Orthorhombic Ru4Ni2Pd3 from first principles

Ru4Ni2Pd3 was built from Ir4Ni5 (I4/mmm) by replacing 60% of the Ni by Pd in an ordered pattern, then replacing Ir by Ru.

How was it computed?
Structure relaxed by r2SCAN in a DFT program. Relaxed separately: the machine-learned potential MACE-MPA-0.

Computing times, on virtual CPUs of a shared AMD EPYC server
Method | k-points | One run
r2SCAN | 10×10×10 | 2.9 min on 1 CPU
MACE-MPA-0 | n/a | under 1 s on 1 CPU
PBEsol+DMFT (w2dynamics) | 10×10×10 | not given
One run is the wall time to compute the 9-atom cell from scratch, at fixed geometry with those k-points, plus any analysis of its bands, orbitals and charges, which differs between methods. DMFT's k-points and times are for primitive cells, which can have fewer atoms, and one run covers its bands and all the iterations of its loop.

The properties listed below are for a state with no moment on Ni. The density of states is a broadened average over interpolated bands, and can be 20% or more from the value at the Fermi level itself.

What does the calculation predict?
Method | Formation energy (eV/atom) | Volume per atom (Å³) | Bulk modulus (GPa) | Density of states at E_F (states/eV per atom)
r2SCAN | 0.185 | 13.34 | n/a | 1.19
MACE-MPA-0 | 0.172 | 13.76 | 204 | n/a

It has no band gap in r2SCAN, and the states at the Fermi level are mainly Ru d, Ni d and Pd d. Dynamical mean-field theory (PBEsol+DMFT in w2dynamics; U = 8.5 eV and J = 0.93 eV on Ni d; U = 5.1 eV and J = 0.7 eV on Pd d; U = 4.7 eV and J = 0.62 eV on Ru d) describes the paramagnet at 600 K. Such results depend on U and J. The paramagnet is a Fermi liquid. It has a mass enhancement of 1.4 and no large unscreened d moment.

What is known of its stability?
At 0 K, MACE-MPA-0 finds no imaginary vibration in a supercell of 72 atoms. In r2SCAN it is unstable against its elements.

Where are the atoms?
data_Ru4Ni2Pd3
_symmetry_space_group_name_H-M 'Immm'
_symmetry_Int_Tables_number 71
_cell_length_a 3.673
_cell_length_b 7.941
_cell_length_c 8.231
_cell_angle_alpha 90
_cell_angle_beta 90
_cell_angle_gamma 90
loop_
_atom_site_label
_atom_site_fract_x
_atom_site_fract_y
_atom_site_fract_z
Pd1 0 0 0
Ni1 0 0 0.3257
Pd2 0 0.335 0
Ru1 0 0.3353 0.323